Relaxed structures: Hg2Zn6S5Se3

In Hg2Zn6S5Se3, one S atom in 15 (site 4 of 5) was replaced by P or Te. All runs used one cell of 48 atoms, in which the atoms and the lattice relaxed.

Hg2Zn6S5Se3 (P3m1), relaxed in r2SCAN (VASP):
{"group": "P3m1", "cell": {"a": 3.942, "c": 26.403}, "sites": [["Hg", "1c", "2/3", "1/3", 0.2463], ["Hg", "1c", "2/3", "1/3", 0.519], ["S", "1b", "1/3", "2/3", 0.7298], ["S", "1b", "1/3", "2/3", 0.9616], ["S", "1c", "2/3", "1/3", 0.0776], ["S", "1c", "2/3", "1/3", 0.6142], ["S", "1c", "2/3", "1/3", 0.8458], ["Se", "1b", "1/3", "2/3", 0.1972], ["Se", "1b", "1/3", "2/3", 0.4697], ["Se", "1c", "2/3", "1/3", 0.3453], ["Zn", "1b", "1/3", "2/3", 0.1048], ["Zn", "1b", "1/3", "2/3", 0.3774], ["Zn", "1b", "1/3", "2/3", 0.6413], ["Zn", "1b", "1/3", "2/3", 0.8732], ["Zn", "1c", "2/3", "1/3", 0.7575], ["Zn", "1c", "2/3", "1/3", 0.9892]]}

Hg2Zn6S5Se3 (P3m1), relaxed in PBEsol (VASP):
{"group": "P3m1", "cell": {"a": 3.917, "c": 26.265}, "sites": [["Hg", "1c", "2/3", "1/3", 0.4806], ["Hg", "1c", "2/3", "1/3", 0.7535], ["S", "1b", "1/3", "2/3", 0.0384], ["S", "1b", "1/3", "2/3", 0.2702], ["S", "1c", "2/3", "1/3", 0.1542], ["S", "1c", "2/3", "1/3", 0.3858], ["S", "1c", "2/3", "1/3", 0.9224], ["Se", "1b", "1/3", "2/3", 0.5299], ["Se", "1b", "1/3", "2/3", 0.8028], ["Se", "1c", "2/3", "1/3", 0.6549], ["Zn", "1b", "1/3", "2/3", 0.1269], ["Zn", "1b", "1/3", "2/3", 0.3588], ["Zn", "1b", "1/3", "2/3", 0.6222], ["Zn", "1b", "1/3", "2/3", 0.8957], ["Zn", "1c", "2/3", "1/3", 0.011], ["Zn", "1c", "2/3", "1/3", 0.2428]]}

P substituting for S (site 4 of 5) in Hg2Zn6S5Se3 (P3m1), 1 in 15, relaxed in r2SCAN (VASP):
{"group": "P31m", "cell": {"a": 6.81, "c": 26.522}, "sites": [["Hg", "1a", 0, 0, 0.4787], ["Hg", "1a", 0, 0, 0.7534], ["Hg", "2b", "1/3", "2/3", 0.4805], ["Hg", "2b", "1/3", "2/3", 0.7534], ["P", "1a", 0, 0, 0.1539], ["S", "1a", 0, 0, 0.3856], ["S", "1a", 0, 0, 0.9224], ["S", "2b", "1/3", "2/3", 0.1536], ["S", "2b", "1/3", "2/3", 0.3871], ["S", "2b", "1/3", "2/3", 0.9214], ["S", "3c", 0, 0.6642, 0.2711], ["S", "3c", 0, 0.6643, 0.0372], ["Se", "1a", 0, 0, 0.6553], ["Se", "2b", "1/3", "2/3", 0.6551], ["Se", "3c", 0, 0.6669, 0.8028], ["Se", "3c", 0, 0.6688, 0.5309], ["Zn", "1a", 0, 0, 0.013], ["Zn", "1a", 0, 0, 0.24], ["Zn", "2b", "1/3", "2/3", 0.0114], ["Zn", "2b", "1/3", "2/3", 0.2415], ["Zn", "3c", 0, 0.6639, 0.3575], ["Zn", "3c", 0, 0.6669, 0.6225], ["Zn", "3c", 0, 0.6674, 0.8971], ["Zn", "3c", 0, 0.6745, 0.1276]]}

P substituting for S (site 4 of 5) in Hg2Zn6S5Se3 (P3m1), 1 in 15, relaxed in PBEsol (VASP):
{"group": "P31m", "cell": {"a": 6.768, "c": 26.361}, "sites": [["Hg", "1a", 0, 0, 0.4784], ["Hg", "1a", 0, 0, 0.7534], ["Hg", "2b", "1/3", "2/3", 0.4804], ["Hg", "2b", "1/3", "2/3", 0.7536], ["P", "1a", 0, 0, 0.1537], ["S", "1a", 0, 0, 0.3855], ["S", "1a", 0, 0, 0.9226], ["S", "2b", "1/3", "2/3", 0.1534], ["S", "2b", "1/3", "2/3", 0.3871], ["S", "2b", "1/3", "2/3", 0.9215], ["S", "3c", 0, 0.6642, 0.2709], ["S", "3c", 0, 0.6642, 0.0372], ["Se", "1a", 0, 0, 0.6552], ["Se", "2b", "1/3", "2/3", 0.6552], ["Se", "3c", 0, 0.6669, 0.803], ["Se", "3c", 0, 0.6689, 0.5305], ["Zn", "1a", 0, 0, 0.0133], ["Zn", "1a", 0, 0, 0.24], ["Zn", "2b", "1/3", "2/3", 0.0115], ["Zn", "2b", "1/3", "2/3", 0.2414], ["Zn", "3c", 0, 0.6641, 0.3576], ["Zn", "3c", 0, 0.6668, 0.6222], ["Zn", "3c", 0, 0.6676, 0.8975], ["Zn", "3c", 0, 0.6734, 0.1277]]}

Te substituting for S (site 4 of 5) in Hg2Zn6S5Se3 (P3m1), 1 in 15, relaxed in r2SCAN (VASP):
{"group": "P31m", "cell": {"a": 6.869, "c": 26.521}, "sites": [["Hg", "1a", 0, 0, 0.4811], ["Hg", "1a", 0, 0, 0.7525], ["Hg", "2b", "1/3", "2/3", 0.4837], ["Hg", "2b", "1/3", "2/3", 0.7536], ["S", "1a", 0, 0, 0.3866], ["S", "1a", 0, 0, 0.9215], ["S", "2b", "1/3", "2/3", 0.1549], ["S", "2b", "1/3", "2/3", 0.3886], ["S", "2b", "1/3", "2/3", 0.9192], ["S", "3c", 0, 0.6612, 0.0353], ["S", "3c", 0, 0.6617, 0.2733], ["Se", "1a", 0, 0, 0.6541], ["Se", "2b", "1/3", "2/3", 0.6548], ["Se", "3c", 0, 0.668, 0.8014], ["Se", "3c", 0, 0.6692, 0.5311], ["Te", "1a", 0, 0, 0.1541], ["Zn", "1a", 0, 0, 0.0102], ["Zn", "1a", 0, 0, 0.2514], ["Zn", "2b", "1/3", "2/3", 0.007], ["Zn", "2b", "1/3", "2/3", 0.2441], ["Zn", "3c", 0, 0.6386, 0.1233], ["Zn", "3c", 0, 0.6628, 0.3614], ["Zn", "3c", 0, 0.6661, 0.623], ["Zn", "3c", 0, 0.6679, 0.8936]]}

Te substituting for S (site 4 of 5) in Hg2Zn6S5Se3 (P3m1), 1 in 15, relaxed in PBEsol (VASP):
{"group": "P31m", "cell": {"a": 6.826, "c": 26.361}, "sites": [["Hg", "1a", 0, 0, 0.2475], ["Hg", "1a", 0, 0, 0.5193], ["Hg", "2b", "1/3", "2/3", 0.2464], ["Hg", "2b", "1/3", "2/3", 0.5163], ["S", "1a", 0, 0, 0.0784], ["S", "1a", 0, 0, 0.6136], ["S", "2b", "1/3", "2/3", 0.0809], ["S", "2b", "1/3", "2/3", 0.6112], ["S", "2b", "1/3", "2/3", 0.8452], ["S", "3c", 0, 0.3383, 0.7268], ["S", "3c", 0, 0.3387, 0.9648], ["Se", "1a", 0, 0, 0.3456], ["Se", "2b", "1/3", "2/3", 0.3451], ["Se", "3c", 0, 0.3302, 0.4692], ["Se", "3c", 0, 0.332, 0.1987], ["Te", "1a", 0, 0, 0.8461], ["Zn", "1a", 0, 0, 0.7486], ["Zn", "1a", 0, 0, 0.9895], ["Zn", "2b", "1/3", "2/3", 0.7559], ["Zn", "2b", "1/3", "2/3", 0.9929], ["Zn", "3c", 0, 0.3316, 0.1062], ["Zn", "3c", 0, 0.3338, 0.3771], ["Zn", "3c", 0, 0.3375, 0.6385], ["Zn", "3c", 0, 0.362, 0.8767]]}
